Relaxed structures: Mg3Cu8In

In Mg3Cu8In, one Cu atom in 24 (site 1 of 4) was replaced by Li or Mn. All runs used one cell of 36 atoms, in which the atoms and the lattice relaxed.

Mg3Cu8In (Cm), relaxed in PBEsol:
{"group": "Cm", "cell": {"a": 8.504, "b": 4.901, "c": 8.528, "beta": 109.28}, "sites": [["Cu", "2a", 0.0622, 0, 0.6862], ["Cu", "2a", 0.0628, 0.5, 0.1901], ["Cu", "2a", 0.3127, 0.5, 0.4381], ["Cu", "2a", 0.3128, 0, 0.9384], ["Cu", "4b", 0.3121, 0.2498, 0.686], ["Cu", "4b", 0.3135, 0.2495, 0.1898], ["In", "2a", 0.1251, 0.5, 0.8759], ["Mg", "2a", 0.0006, 0, 0.0016], ["Mg", "2a", 0.1253, 0, 0.376], ["Mg", "2a", 0.4998, 0, 0.4999]]}

Mg3Cu8In (Cm), relaxed in r2SCAN:
{"group": "Cm", "cell": {"a": 8.535, "b": 4.914, "c": 8.569, "beta": 109.29}, "sites": [["Cu", "2a", 0.0621, 0, 0.6859], ["Cu", "2a", 0.0629, 0.5, 0.1903], ["Cu", "2a", 0.3127, 0.5, 0.4381], ["Cu", "2a", 0.3128, 0, 0.9385], ["Cu", "4b", 0.3119, 0.2498, 0.6856], ["Cu", "4b", 0.3137, 0.2494, 0.1901], ["In", "2a", 0.1251, 0.5, 0.8759], ["Mg", "2a", 0.0006, 0, 0.0017], ["Mg", "2a", 0.1253, 0, 0.3759], ["Mg", "2a", 0.4998, 0, 0.4999]]}

Li substituting for Cu (site 1 of 4) in Mg3Cu8In (Cm), 1 in 24, relaxed in PBEsol:
36
Lattice="2.4518 1.4155 8.0545 -7.371 -4.2557 0.0064 7.3689 -4.2521 -0.0032" pbc="T T T"
Cu -4.91 -2.848 0.5
Li 0 -2.835 0.506
Cu 4.906 -2.826 0.494
In -0.002 -5.657 1.008
In -2.445 -1.426 1.008
In 2.438 -1.428 1.005
Cu 1.223 -7.799 2.528
Cu -2.459 -5.672 2.534
Cu 2.453 -5.674 2.515
Cu -3.686 -3.546 2.534
Cu -1.227 -3.544 2.543
Cu 3.682 -3.546 2.525
Cu 6.138 -3.544 2.511
Cu 1.224 -3.544 2.559
Cu -0.001 -1.422 2.559
Mg -0.004 -5.671 4.031
Mg -2.458 -1.421 4.031
Mg 2.451 -1.42 4.022
Cu -2.461 -4.256 4.529
Cu 2.471 -4.286 4.528
Cu 7.349 -4.222 4.525
Mg -4.919 -2.84 5.031
Mg -0.002 -2.837 5.034
Mg 4.908 -2.838 5.024
Cu -1.236 -4.972 6.526
Cu 1.217 -4.959 6.526
Cu 3.687 -4.958 6.54
Cu -2.469 -2.838 6.526
Cu 2.452 -2.831 6.504
Cu 7.375 -2.833 6.537
Cu -1.231 -0.72 6.526
Cu 1.23 -0.714 6.504
Cu 3.674 -0.715 6.514
Mg 2.45 -7.047 8.037
Mg -0.043 -2.86 8.038
Mg 4.947 -2.86 8.034

Li substituting for Cu (site 1 of 4) in Mg3Cu8In (Cm), 1 in 24, relaxed in r2SCAN:
36
Lattice="2.4607 1.4207 8.0919 -7.3968 -4.2706 0.006 7.3935 -4.2648 -0.003" pbc="T T T"
Cu -4.927 -2.858 0.501
Li 0 -2.844 0.509
Cu 4.922 -2.835 0.495
In -0.003 -5.677 1.011
In -2.454 -1.431 1.011
In 2.446 -1.432 1.01
Cu 1.226 -7.824 2.541
Cu -2.468 -5.691 2.548
Cu 2.461 -5.692 2.528
Cu -3.699 -3.558 2.548
Cu 3.694 -3.558 2.538
Cu 6.158 -3.554 2.525
Cu -1.232 -3.556 2.56
Cu 1.227 -3.555 2.577
Cu -0.002 -1.426 2.577
Mg -0.005 -5.69 4.049
Mg -2.467 -1.426 4.049
Mg 2.459 -1.425 4.04
Cu 2.48 -4.301 4.549
Cu 7.373 -4.233 4.546
Cu -2.47 -4.271 4.55
Mg 4.925 -2.847 5.049
Mg 2.457 -7.114 5.052
Mg -0.003 -2.846 5.06
Cu 2.461 -2.839 6.528
Cu 1.235 -0.716 6.528
Cu 3.686 -0.716 6.539
Cu -1.241 -4.989 6.554
Cu 1.22 -4.975 6.554
Cu 3.7 -4.973 6.569
Cu -2.478 -2.847 6.554
Cu 7.4 -2.84 6.566
Cu -1.235 -0.723 6.554
Mg 2.458 -7.066 8.073
Mg -0.046 -2.871 8.074
Mg 4.967 -2.87 8.07

Mn substituting for Cu (site 1 of 4) in Mg3Cu8In (Cm), 1 in 24, spin-polarized, relaxed in PBEsol:
36
Lattice="2.4405 1.409 8.0833 -7.3645 -4.2519 0.0175 7.3616 -4.2469 -0.0088" pbc="T T T"
Cu -4.903 -2.845 0.508
Mn -0.001 -2.833 0.516
Cu 4.901 -2.82 0.491
In -0.005 -5.662 1.002
In -2.453 -1.422 1.002
In 2.444 -1.421 0.996
Cu 1.218 -7.787 2.547
Cu 2.456 -5.672 2.529
Cu 3.68 -3.547 2.539
Cu 6.13 -3.532 2.52
Cu -2.469 -5.672 2.557
Cu -3.693 -3.551 2.557
Cu -1.24 -3.548 2.559
Cu 1.226 -3.548 2.568
Cu -0.007 -1.413 2.568
Mg 2.446 -1.42 4.042
Mg -0.011 -5.67 4.05
Mg -2.463 -1.423 4.05
Cu 2.46 -4.274 4.548
Cu 7.343 -4.228 4.539
Cu -2.467 -4.257 4.557
Mg 4.897 -2.835 5.041
Mg -4.918 -2.842 5.059
Mg -0.008 -2.837 5.055
Cu -1.234 -4.965 6.548
Cu 1.211 -4.967 6.547
Cu 6.118 -4.963 6.538
Cu -2.464 -2.835 6.548
Cu 2.444 -2.84 6.541
Cu 1.215 -0.712 6.541
Cu 3.673 -0.712 6.547
Cu 3.675 -4.968 6.56
Cu 7.349 -2.829 6.551
Mg 2.438 -7.059 8.074
Mg -0.042 -2.857 8.075
Mg 4.921 -2.855 8.065

Mn substituting for Cu (site 1 of 4) in Mg3Cu8In (Cm), 1 in 24, spin-polarized, relaxed in r2SCAN:
36
Lattice="2.4583 1.4193 8.1275 -7.3991 -4.2719 0.0099 7.3973 -4.2688 -0.005" pbc="T T T"
Cu -4.927 -2.858 0.505
Mn -0.001 -2.847 0.515
Cu 4.926 -2.835 0.495
In -0.003 -5.707 1.013
In 4.918 -5.688 1.008
In 2.473 -1.419 1.01
Cu 2.47 -5.7 2.543
Cu 6.161 -3.55 2.538
Cu 1.228 -7.826 2.559
Cu -2.475 -5.697 2.567
Cu -3.706 -3.565 2.567
Cu -1.243 -3.564 2.591
Cu 1.235 -3.566 2.602
Cu 3.699 -3.563 2.554
Cu -0.005 -1.418 2.602
Mg -0.006 -5.696 4.07
Mg -2.471 -1.427 4.07
Mg 2.462 -1.425 4.058
Cu -2.474 -4.275 4.577
Cu 2.481 -4.303 4.571
Cu 7.376 -4.239 4.567
Mg -4.938 -2.852 5.076
Mg -0.004 -2.849 5.083
Mg 4.925 -2.848 5.066
Cu -1.235 -4.988 6.579
Cu 1.221 -4.988 6.578
Cu 3.7 -4.989 6.593
Cu 2.461 -2.854 6.554
Cu -2.472 -2.846 6.579
Cu 7.392 -2.84 6.588
Cu -1.244 -0.719 6.578
Cu 1.224 -0.711 6.554
Cu 3.696 -0.713 6.562
Mg 2.457 -7.077 8.109
Mg -0.046 -2.873 8.11
Mg 4.962 -2.873 8.104
